Relaxed structures: AlH3

One point defect at a time was put into AlH3: H vacancy (site 2 of 4); H vacancy (site 4 of 4); Al vacancy (site 1 of 2). The perfect cell has 72 atoms. Its lattice was held, and the atoms relaxed.

AlH3 (Cmcm), relaxed in PBEsol:
{"group": "Cmcm", "cell": {"a": 6.477, "b": 10.939, "c": 6.486}, "sites": [["Al", "4a", 0, 0, 0], ["Al", "8d", 0.25, 0.25, 0], ["H", "4c", 0, 0.0551, 0.75], ["H", "8f", 0, 0.2842, 0.5675], ["H", "8g", 0.198, 0.2944, 0.25], ["H", "16h", 0.193, 0.101, 0.0637]]}

A neutral H vacancy (site 2 of 4) in AlH3 (Cmcm), 72-atom cell, spin-polarized, relaxed in PBEsol:
71
Lattice="3.2387 -5.4696 6.4856 3.2387 5.4696 6.4856 -6.4774 0 6.4856" pbc="T T T"
H 0.017 -0.604 1.624
H 1.248 1.115 2.822
Al 0.016 -0.002 3.247
H 1.331 -1.083 3.646
H -1.218 -1.118 3.667
H 1.342 -3.21 4.861
H 0.01 0.604 4.866
H 1.952 2.243 4.865
H -1.252 -1.107 6.069
H 1.242 -1.106 6.071
H 0.002 3.104 6.055
H 1.991 4.364 6.078
Al 1.621 -2.73 6.492
Al -6.474 0 6.485
Al -0.004 -0.001 6.488
Al -1.623 2.735 6.488
Al 1.624 2.731 6.486
H 1.995 -4.36 6.902
H -0.002 -3.109 6.922
H -1.254 1.104 6.902
H 1.248 1.102 6.906
H 3.246 2.364 6.922
H -2.009 -2.255 8.096
H 1.928 -2.248 8.12
H -0.016 -0.611 8.111
H -1.283 3.227 8.105
H 1.309 3.217 8.113
H 1.983 -4.375 9.325
H -0.044 -3.091 9.312
H -1.248 1.113 9.302
H 1.257 1.092 9.322
H -3.239 2.362 9.294
H 3.284 2.381 9.307
Al -4.8 -2.726 9.723
Al -1.677 -2.726 9.723
Al 1.597 -2.745 9.738
Al 4.854 -2.73 9.732
Al -0.017 -0.003 9.731
Al -1.615 2.739 9.726
Al 1.641 2.723 9.731
H -1.332 -1.082 10.129
H -1.985 4.363 10.146
H 3.225 -2.365 10.163
H 1.216 -1.118 10.157
H 0.014 3.102 10.156
H -1.347 -3.209 11.346
H -0.01 0.604 11.348
H -1.953 2.242 11.345
H 1.972 2.235 11.349
H 1.274 -3.234 11.357
H -3.244 -2.328 12.539
H -1.249 -1.104 12.547
H 0.004 3.097 12.501
H 1.25 -1.107 12.55
H -1.983 4.366 12.557
Al -1.628 -2.723 12.977
Al 0 -0.001 12.97
Al -1.613 2.732 12.961
Al 1.619 2.73 12.963
H -1.993 -4.356 13.383
H -0.006 -3.106 13.404
H -1.249 1.103 13.384
H 1.254 1.1 13.382
H -1.957 -2.237 14.597
H -0.001 -0.61 14.589
H -1.227 3.216 14.581
H -1.252 1.092 15.796
H 1.251 1.093 15.795
Al 0 -0.003 16.214
H -1.251 -1.107 16.636
H -0.001 0.598 17.835

A neutral H vacancy (site 2 of 4) in AlH3 (Cmcm), 72-atom cell, spin-polarized, relaxed in r2SCAN:
71
Lattice="3.2368 -5.5242 6.5485 3.2368 5.5242 6.5485 -6.4735 0 6.5485" pbc="T T T"
H 0.013 -0.487 1.639
H 1.231 1.14 2.939
Al 0.016 -0.002 3.276
H -1.203 -1.143 3.611
H 1.31 -1.111 3.594
H 1.407 -3.141 4.906
H 0.013 0.483 4.911
H 1.9 2.359 4.914
H -1.233 -1.133 6.212
H 1.229 -1.132 6.223
H 0.001 3.154 6.189
H 2.004 4.392 6.225
Al -6.471 0 6.548
Al -0.002 -0.001 6.55
Al -1.621 2.761 6.549
Al 1.623 2.759 6.55
Al 1.621 -2.758 6.557
H 2.007 -4.39 6.88
H -0.001 -3.159 6.906
H -1.237 1.129 6.877
H 1.233 1.129 6.884
H 3.243 2.368 6.913
H -1.954 -2.368 8.171
H 1.876 -2.366 8.199
H -0.013 -0.492 8.187
H -1.337 3.165 8.182
H 1.355 3.156 8.189
H 1.997 -4.402 9.502
H -0.039 -3.141 9.474
H -1.231 1.139 9.481
H 1.241 1.12 9.497
H -3.238 2.366 9.46
H 3.276 2.386 9.466
Al -4.804 -2.755 9.81
Al -1.669 -2.755 9.811
Al 1.6 -2.771 9.831
Al 4.852 -2.758 9.827
Al -0.017 -0.002 9.822
Al -1.615 2.765 9.819
Al 1.637 2.752 9.822
H -1.312 -1.11 10.139
H 3.225 -2.37 10.187
H 1.202 -1.143 10.164
H 0.012 3.153 10.178
H -2 4.39 10.153
H 1.325 -3.171 11.464
H -1.414 -3.14 11.455
H -0.013 0.482 11.456
H -1.903 2.359 11.453
H 1.921 2.353 11.455
H 0.004 3.148 12.699
H -3.242 -2.334 12.763
H -1.234 -1.13 12.763
H 1.232 -1.134 12.759
H -1.998 4.395 12.766
Al -1.628 -2.752 13.105
Al -0.001 -0.002 13.095
Al -1.612 2.761 13.085
Al 1.617 2.758 13.085
H -2.007 -4.386 13.426
H -1.231 1.132 13.425
H 1.236 1.128 13.419
H -0.006 -3.157 13.451
H -1.9 -2.355 14.741
H 0.001 -0.488 14.731
H -1.277 3.16 14.72
H -1.233 1.12 16.036
H 1.233 1.12 16.036
Al 0 -0.003 16.372
H -1.234 -1.134 16.707
H 0 0.478 18.009

A neutral H vacancy (site 4 of 4) in AlH3 (Cmcm), 72-atom cell, spin-polarized, relaxed in PBEsol:
71
Lattice="3.2387 -5.4696 6.4856 3.2387 5.4696 6.4856 -6.4774 0 6.4856" pbc="T T T"
H 0.051 -0.564 1.621
H 1.281 1.093 2.852
Al 1.62 2.731 3.25
Al 0.012 0.006 3.25
H -1.247 -1.098 3.649
H 1.252 -1.109 3.667
H 1.283 -3.232 4.865
H -0.006 0.611 4.869
H 1.97 2.274 4.876
H -1.258 -1.098 6.079
H 1.24 -1.099 6.064
H -0.003 3.122 6.059
H 2.03 4.392 6.086
Al 1.615 -2.725 6.485
Al 0.001 0.004 6.487
Al -1.631 2.722 6.485
Al 1.623 2.756 6.492
H 1.999 -4.345 6.917
H -0.004 -3.104 6.924
H -1.245 1.104 6.91
H 1.252 1.117 6.894
H 3.245 2.39 6.931
H -1.962 -2.249 8.102
H 1.957 -2.235 8.106
H 0.002 -0.603 8.108
H -1.298 3.217 8.103
H 1.283 3.238 8.109
H 2.004 -4.361 9.308
H 0.003 -3.116 9.284
H -1.258 1.105 9.326
H 1.238 1.112 9.322
H -3.241 2.366 9.287
H 3.235 2.364 9.286
Al -1.621 -2.747 9.716
Al 1.621 -2.735 9.724
Al -0.006 -0.005 9.729
Al -1.623 2.741 9.729
Al 1.619 2.742 9.729
Al 4.856 2.732 9.73
H -1.249 -1.118 10.139
H 1.247 -1.107 10.144
H -1.996 4.37 10.138
H -3.238 -2.373 10.166
H 3.24 -2.366 10.171
H -0.003 3.117 10.163
H -1.305 -3.278 11.337
H 1.281 -3.23 11.346
H 1.959 2.253 11.347
H -0.02 0.585 11.353
H -1.965 2.278 11.356
H -3.252 -2.343 12.519
H 0.003 3.103 12.524
H -1.25 -1.156 12.574
H 1.23 -1.123 12.56
H -1.917 4.431 12.605
Al -3.205 -5.425 12.972
Al -1.643 -2.789 12.958
Al -0.015 -0.013 12.973
Al 1.619 2.734 12.968
Al -1.613 2.75 12.976
H -0.024 -3.203 13.394
H -1.264 1.102 13.37
H 1.241 1.098 13.368
H -1.983 -2.323 14.586
H -0.012 -0.613 14.591
H -1.274 3.222 14.598
H -1.26 1.104 15.793
H 1.245 1.099 15.769
Al -0.008 0.004 16.205
H -1.262 -1.1 16.613
H 0.028 0.628 17.825

A neutral H vacancy (site 4 of 4) in AlH3 (Cmcm), 72-atom cell, spin-polarized, relaxed in r2SCAN:
71
Lattice="3.2368 -5.5242 6.5485 3.2368 5.5242 6.5485 -6.4735 0 6.5485" pbc="T T T"
H 0.062 -0.427 1.635
H 1.263 1.121 2.991
Al 0.011 0.008 3.283
Al 1.619 2.758 3.283
H -1.229 -1.125 3.589
H 1.234 -1.135 3.612
H 1.332 -3.169 4.91
H -0.01 0.489 4.917
H 1.912 2.393 4.924
H -1.238 -1.128 6.224
H 1.226 -1.127 6.213
H -0.004 3.171 6.192
H 2.04 4.419 6.232
Al 1.615 -2.756 6.546
Al -1.629 2.749 6.547
Al 0.001 0.003 6.55
Al 1.62 2.782 6.555
H 2.004 -4.379 6.887
H -0.004 -3.156 6.913
H -1.228 1.13 6.886
H 1.234 1.144 6.875
H 3.243 2.397 6.917
H -1.904 -2.361 8.179
H 1.901 -2.354 8.183
H 0 -0.484 8.187
H -1.353 3.152 8.181
H 1.335 3.176 8.187
H 2.018 -4.387 9.488
H 0.002 -3.164 9.452
H -1.241 1.131 9.505
H 1.224 1.137 9.499
H -3.238 2.371 9.459
H 3.234 2.369 9.452
Al -1.62 -2.772 9.809
Al 1.62 -2.761 9.818
Al -0.005 -0.004 9.823
Al -1.622 2.767 9.822
Al 1.618 2.768 9.822
Al 4.853 2.76 9.824
H -2.009 4.398 10.142
H -3.237 -2.377 10.185
H 3.238 -2.366 10.191
H -1.233 -1.143 10.152
H 1.232 -1.131 10.155
H -0.003 3.166 10.181
H -1.359 -3.219 11.444
H 1.334 -3.165 11.456
H -0.015 0.469 11.462
H -1.907 2.395 11.465
H 1.903 2.368 11.456
H -3.25 -2.354 12.716
H 0.004 3.153 12.725
H -1.235 -1.177 12.777
H 1.212 -1.15 12.77
H -1.941 4.452 12.798
Al -3.208 -5.482 13.09
Al -1.64 -2.81 13.079
Al -0.016 -0.012 13.096
Al -1.612 2.778 13.101
Al 1.619 2.761 13.094
H -0.022 -3.243 13.447
H -1.246 1.13 13.412
H 1.223 1.125 13.412
H -1.925 -2.452 14.727
H -0.016 -0.495 14.728
H -1.331 3.163 14.737
H -1.242 1.13 16.035
H 1.228 1.127 16.008
Al -0.006 0.003 16.358
H -1.241 -1.129 16.685
H 0.029 0.512 17.993

A neutral Al vacancy (site 1 of 2) in AlH3 (Cmcm), 72-atom cell, relaxed in PBEsol:
{"group": "P-1", "cell": {"a": 9.081, "b": 9.081, "c": 9.166, "alpha": 75.33, "beta": 75.33, "gamma": 74.07}, "sites": [["Al", "1a", 0, 0, 0], ["Al", "1c", 0, 0.5, 0], ["Al", "1d", 0.5, 0, 0], ["Al", "1f", 0.5, 0, 0.5], ["Al", "1g", 0, 0.5, 0.5], ["Al", "2i", 0.1522, 0.6689, 0.6693], ["Al", "2i", 0.1694, 0.6627, 0.1653], ["Al", "2i", 0.1711, 0.168, 0.165], ["Al", "2i", 0.3279, 0.8382, 0.3242], ["Al", "2i", 0.3331, 0.3439, 0.3399], ["Al", "2i", 0.3376, 0.8303, 0.8328], ["H", "2i", 0.0194, 0.6116, 0.1163], ["H", "2i", 0.0244, 0.2143, 0.327], ["H", "2i", 0.0312, 0.1358, 0.088], ["H", "2i", 0.0613, 0.8534, 0.1471], ["H", "2i", 0.0778, 0.6413, 0.3565], ["H", "2i", 0.1176, 0.5139, 0.6196], ["H", "2i", 0.1399, 0.3487, 0.4365], ["H", "2i", 0.1483, 0.5639, 0.8527], ["H", "2i", 0.1505, 0.355, 0.0603], ["H", "2i", 0.1734, 0.9804, 0.2817], ["H", "2i", 0.1844, 0.9812, 0.8871], ["H", "2i", 0.2359, 0.797, 0.7108], ["H", "2i", 0.2485, 0.7161, 0.4823], ["H", "2i", 0.2623, 0.6919, 0.9759], ["H", "2i", 0.2742, 0.4749, 0.1788], ["H", "2i", 0.2995, 0.2, 0.2522], ["H", "2i", 0.3103, 0.1088, 0.0129], ["H", "2i", 0.32, 0.7187, 0.2119], ["H", "2i", 0.3709, 0.9184, 0.4518], ["H", "2i", 0.3712, 0.4643, 0.4233], ["H", "2i", 0.3748, 0.1792, 0.4802], ["H", "2i", 0.4043, 0.9724, 0.6895], ["H", "2i", 0.4385, 0.3616, 0.6061], ["H", "2i", 0.4407, 0.3274, 0.693], ["H", "2i", 0.444, 0.8551, 0.9541], ["H", "2i", 0.473, 0.9062, 0.1895], ["H", "2i", 0.4848, 0.6802, 0.7813]]}
